Relaxed structures: Pb5SeTe4

In Pb5SeTe4, every Pb atom was replaced by Ge, Cd, Sn or Hg. Each began in the structure of Pb5SeTe4, and the atoms and the lattice relaxed within its symmetry.

Pb5SeTe4 (I4/mmm), relaxed in r2SCAN (VASP):
{"group": "I4/mmm", "cell": {"a": 4.578, "c": 32.301}, "sites": [["Pb", "2a", 0, 0, 0], ["Pb", "4e", 0, 0, 0.2009], ["Pb", "4e", 0, 0, 0.4043], ["Se", "2b", 0, 0, 0.5], ["Te", "4e", 0, 0, 0.0996], ["Te", "4e", 0, 0, 0.3016]]}

Pb5SeTe4 (I4/mmm), relaxed in rev-vdW-DF2 (CP2K):
{"group": "I4/mmm", "cell": {"a": 4.627, "c": 32.649}, "sites": [["Pb", "2a", 0, 0, 0], ["Pb", "4e", 0, 0, 0.2011], ["Pb", "4e", 0, 0, 0.4043], ["Se", "2b", 0, 0, 0.5], ["Te", "4e", 0, 0, 0.0998], ["Te", "4e", 0, 0, 0.3017]]}

Ge5SeTe4 (I4/mmm), unstable to distortion according to a learned potential, relaxed in r2SCAN (VASP):
{"group": "I4/mmm", "cell": {"a": 4.179, "c": 29.48}, "sites": [["Ge", "2a", 0, 0, 0], ["Ge", "4e", 0, 0, 0.2011], ["Ge", "4e", 0, 0, 0.4046], ["Se", "2b", 0, 0, 0.5], ["Te", "4e", 0, 0, 0.0993], ["Te", "4e", 0, 0, 0.301]]}

Ge5SeTe4 (I4/mmm), unstable to distortion according to a learned potential, relaxed in PBEsol (VASP):
{"group": "I4/mmm", "cell": {"a": 4.133, "c": 29.164}, "sites": [["Ge", "2a", 0, 0, 0], ["Ge", "4e", 0, 0, 0.2011], ["Ge", "4e", 0, 0, 0.4046], ["Se", "2b", 0, 0, 0.5], ["Te", "4e", 0, 0, 0.0997], ["Te", "4e", 0, 0, 0.3014]]}

Ge5SeTe4 (I4/mmm), unstable to distortion according to a learned potential, relaxed in rev-vdW-DF2 (CP2K):
{"group": "I4/mmm", "cell": {"a": 4.238, "c": 29.893}, "sites": [["Ge", "2a", 0, 0, 0], ["Ge", "4e", 0, 0, 0.2013], ["Ge", "4e", 0, 0, 0.4048], ["Se", "2b", 0, 0, 0.5], ["Te", "4e", 0, 0, 0.0993], ["Te", "4e", 0, 0, 0.3012]]}

Cd5SeTe4 (I4/mmm), unstable to distortion according to a learned potential, relaxed in r2SCAN (VASP):
{"group": "I4/mmm", "cell": {"a": 4.247, "c": 30.271}, "sites": [["Cd", "2a", 0, 0, 0], ["Cd", "4e", 0, 0, 0.2013], ["Cd", "4e", 0, 0, 0.4069], ["Se", "2b", 0, 0, 0.5], ["Te", "4e", 0, 0, 0.0975], ["Te", "4e", 0, 0, 0.3017]]}

Cd5SeTe4 (I4/mmm), unstable to distortion according to a learned potential, relaxed in rev-vdW-DF2 (CP2K):
{"group": "I4/mmm", "cell": {"a": 4.28, "c": 30.34}, "sites": [["Cd", "2a", 0, 0, 0], ["Cd", "4e", 0, 0, 0.201], ["Cd", "4e", 0, 0, 0.4062], ["Se", "2b", 0, 0, 0.5], ["Te", "4e", 0, 0, 0.0977], ["Te", "4e", 0, 0, 0.302]]}

Sn5SeTe4 (I4/mmm), unstable to distortion according to a learned potential, relaxed in r2SCAN (VASP):
{"group": "I4/mmm", "cell": {"a": 4.463, "c": 31.47}, "sites": [["Se", "2b", 0, 0, 0.5], ["Sn", "2a", 0, 0, 0], ["Sn", "4e", 0, 0, 0.2007], ["Sn", "4e", 0, 0, 0.4043], ["Te", "4e", 0, 0, 0.0996], ["Te", "4e", 0, 0, 0.3014]]}

Sn5SeTe4 (I4/mmm), unstable to distortion according to a learned potential, relaxed in rev-vdW-DF2 (CP2K):
{"group": "I4/mmm", "cell": {"a": 4.519, "c": 31.876}, "sites": [["Se", "2b", 0, 0, 0.5], ["Sn", "2a", 0, 0, 0], ["Sn", "4e", 0, 0, 0.2006], ["Sn", "4e", 0, 0, 0.404], ["Te", "4e", 0, 0, 0.0997], ["Te", "4e", 0, 0, 0.3013]]}

Hg5SeTe4 (I4/mmm), unstable to distortion according to a learned potential, relaxed in PBEsol (VASP):
{"group": "I4/mmm", "cell": {"a": 4.202, "c": 29.879}, "sites": [["Hg", "2a", 0, 0, 0], ["Hg", "4e", 0, 0, 0.2005], ["Hg", "4e", 0, 0, 0.4048], ["Se", "2b", 0, 0, 0.5], ["Te", "4e", 0, 0, 0.0965], ["Te", "4e", 0, 0, 0.3023]]}

Hg5SeTe4 (I4/mmm), unstable to distortion according to a learned potential, relaxed in rev-vdW-DF2 (CP2K):
{"group": "I4/mmm", "cell": {"a": 4.301, "c": 30.569}, "sites": [["Hg", "2a", 0, 0, 0], ["Hg", "4e", 0, 0, 0.2009], ["Hg", "4e", 0, 0, 0.4052], ["Se", "2b", 0, 0, 0.5], ["Te", "4e", 0, 0, 0.0963], ["Te", "4e", 0, 0, 0.3026]]}

Hg5SeTe4 (I4/mmm), held on the lattice of Pb5SeTe4, relaxed in r2SCAN (VASP):
{"group": "I4/mmm", "cell": {"a": 4.577, "c": 32.307}, "sites": [["Hg", "2a", 0, 0, 0], ["Hg", "4e", 0, 0, 0.2116], ["Hg", "4e", 0, 0, 0.4132], ["Se", "2b", 0, 0, 0.5], ["Te", "4e", 0, 0, 0.0862], ["Te", "4e", 0, 0, 0.304]]}

Hg5SeTe4 (I4/mmm), held on the lattice of Pb5SeTe4, relaxed in PBEsol (VASP):
{"group": "I4/mmm", "cell": {"a": 4.514, "c": 31.864}, "sites": [["Hg", "2a", 0, 0, 0], ["Hg", "4e", 0, 0, 0.2081], ["Hg", "4e", 0, 0, 0.4103], ["Se", "2b", 0, 0, 0.5], ["Te", "4e", 0, 0, 0.0873], ["Te", "4e", 0, 0, 0.3048]]}

Hg5SeTe4 (I4/mmm), held on the lattice of Pb5SeTe4, relaxed in rev-vdW-DF2 (CP2K):
{"group": "I4/mmm", "cell": {"a": 4.627, "c": 32.66}, "sites": [["Hg", "2a", 0, 0, 0], ["Hg", "4e", 0, 0, 0.2087], ["Hg", "4e", 0, 0, 0.411], ["Se", "2b", 0, 0, 0.5], ["Te", "4e", 0, 0, 0.0872], ["Te", "4e", 0, 0, 0.3049]]}
